Relaxed structures: MnRh5Cu2

One point defect at a time was put into MnRh5Cu2: Mn vacancy; Rh-on-Mn antisite. The perfect cell has 32 atoms. Its lattice was held, and the atoms relaxed.

MnRh5Cu2 (I4/mmm), spin-polarized, relaxed in r2SCAN+rVV10:
{"group": "I4/mmm", "cell": {"a": 3.787, "c": 14.58}, "sites": [["Cu", "4e", 0, 0, 0.2497], ["Mn", "2a", 0, 0, 0], ["Rh", "2b", 0, 0, 0.5], ["Rh", "8g", 0, 0.5, 0.127]]}

A neutral Mn vacancy in MnRh5Cu2 (I4/mmm), 32-atom cell, spin-polarized, relaxed in r2SCAN:
{"group": "C2/m", "cell": {"a": 10.745, "b": 10.745, "c": 7.805, "beta": 110.13}, "sites": [["Cu", "4i", 0.1249, 0, 0.5012], ["Cu", "4i", 0.1254, 0.5, 0.5005], ["Cu", "8j", 0.1258, 0.2498, 0.503], ["Mn", "2b", 0, 0.5, 0], ["Mn", "4e", 0.25, 0.25, 0], ["Rh", "4g", 0, 0.2466, 0], ["Rh", "4i", 0.2464, 0, 0.9993], ["Rh", "8j", 0.0598, 0.1229, 0.7499], ["Rh", "8j", 0.0617, 0.3749, 0.747], ["Rh", "8j", 0.185, 0.1225, 0.2496], ["Rh", "8j", 0.1881, 0.3746, 0.2534]]}

A neutral Mn vacancy in MnRh5Cu2 (I4/mmm), 32-atom cell, spin-polarized, relaxed in PBEsol (doubtful: it relaxed to a cell whose proportions differ from the given one's by over 8%):
{"group": "C2/m", "cell": {"a": 10.652, "b": 10.652, "c": 7.694, "beta": 110.25}, "sites": [["Cu", "4i", 0.1246, 0, 0.5], ["Cu", "4i", 0.1258, 0.5, 0.5013], ["Cu", "8j", 0.1257, 0.2498, 0.5024], ["Mn", "2b", 0, 0.5, 0], ["Mn", "4e", 0.25, 0.25, 0], ["Rh", "4g", 0, 0.25, 0], ["Rh", "4i", 0.2494, 0, 0.999], ["Rh", "8j", 0.0615, 0.124, 0.7528], ["Rh", "8j", 0.0625, 0.3752, 0.7506], ["Rh", "8j", 0.1849, 0.1235, 0.2461], ["Rh", "8j", 0.1871, 0.3749, 0.2502]]}

A neutral Mn vacancy in MnRh5Cu2 (I4/mmm), 32-atom cell, spin-polarized, relaxed in r2SCAN+rVV10:
{"group": "C2/m", "cell": {"a": 10.711, "b": 10.711, "c": 7.766, "beta": 110.17}, "sites": [["Cu", "4i", 0.1249, 0, 0.5012], ["Cu", "4i", 0.1254, 0.5, 0.5005], ["Cu", "8j", 0.1258, 0.2498, 0.5029], ["Mn", "2b", 0, 0.5, 0], ["Mn", "4e", 0.25, 0.25, 0], ["Rh", "4g", 0, 0.2466, 0], ["Rh", "4i", 0.2464, 0, 0.9993], ["Rh", "8j", 0.0597, 0.1229, 0.7498], ["Rh", "8j", 0.0616, 0.3749, 0.7467], ["Rh", "8j", 0.1851, 0.1225, 0.2498], ["Rh", "8j", 0.1882, 0.3746, 0.2537]]}

A neutral Rh-on-Mn antisite in MnRh5Cu2 (I4/mmm), 32-atom cell, spin-polarized, relaxed in r2SCAN:
{"group": "C2/m", "cell": {"a": 10.745, "b": 10.745, "c": 7.805, "beta": 110.13}, "sites": [["Cu", "4i", 0.1247, 0.5, 0.4993], ["Cu", "4i", 0.1254, 0, 0.5007], ["Cu", "8j", 0.1251, 0.2502, 0.5005], ["Mn", "2b", 0, 0.5, 0], ["Mn", "4e", 0.25, 0.25, 0], ["Rh", "2a", 0, 0, 0], ["Rh", "4g", 0, 0.2487, 0], ["Rh", "4i", 0.2489, 0, 0.0003], ["Rh", "8j", 0.0617, 0.1253, 0.7455], ["Rh", "8j", 0.0617, 0.3752, 0.7472], ["Rh", "8j", 0.1881, 0.3752, 0.2524], ["Rh", "8j", 0.1889, 0.1254, 0.2547]]}

A neutral Rh-on-Mn antisite in MnRh5Cu2 (I4/mmm), 32-atom cell, spin-polarized, relaxed in PBEsol (doubtful: it relaxed to a cell whose proportions differ from the given one's by over 8%):
{"group": "C2/m", "cell": {"a": 10.652, "b": 10.652, "c": 7.694, "beta": 110.25}, "sites": [["Cu", "4i", 0.1242, 0.5, 0.4999], ["Cu", "4i", 0.1258, 0, 0.5], ["Cu", "8j", 0.1248, 0.2507, 0.4993], ["Mn", "2b", 0, 0.5, 0], ["Mn", "4e", 0.25, 0.25, 0], ["Rh", "2a", 0, 0, 0], ["Rh", "4g", 0, 0.25, 0], ["Rh", "4i", 0.2498, 0.5, 0.0001], ["Rh", "8j", 0.0625, 0.3755, 0.7518], ["Rh", "8j", 0.0632, 0.1263, 0.7473], ["Rh", "8j", 0.1868, 0.3755, 0.2486], ["Rh", "8j", 0.1896, 0.1264, 0.2523]]}

A neutral Rh-on-Mn antisite in MnRh5Cu2 (I4/mmm), 32-atom cell, spin-polarized, relaxed in r2SCAN+rVV10:
{"group": "C2/m", "cell": {"a": 10.711, "b": 10.711, "c": 7.766, "beta": 110.17}, "sites": [["Cu", "4i", 0.1246, 0.5, 0.4993], ["Cu", "4i", 0.1254, 0, 0.5006], ["Cu", "8j", 0.1251, 0.2503, 0.5003], ["Mn", "2b", 0, 0.5, 0], ["Mn", "4e", 0.25, 0.25, 0], ["Rh", "2a", 0, 0, 0], ["Rh", "4g", 0, 0.2488, 0], ["Rh", "4i", 0.2489, 0, 0.0003], ["Rh", "8j", 0.0616, 0.1253, 0.7451], ["Rh", "8j", 0.0617, 0.3752, 0.747], ["Rh", "8j", 0.1881, 0.3752, 0.2527], ["Rh", "8j", 0.1891, 0.1254, 0.2551]]}
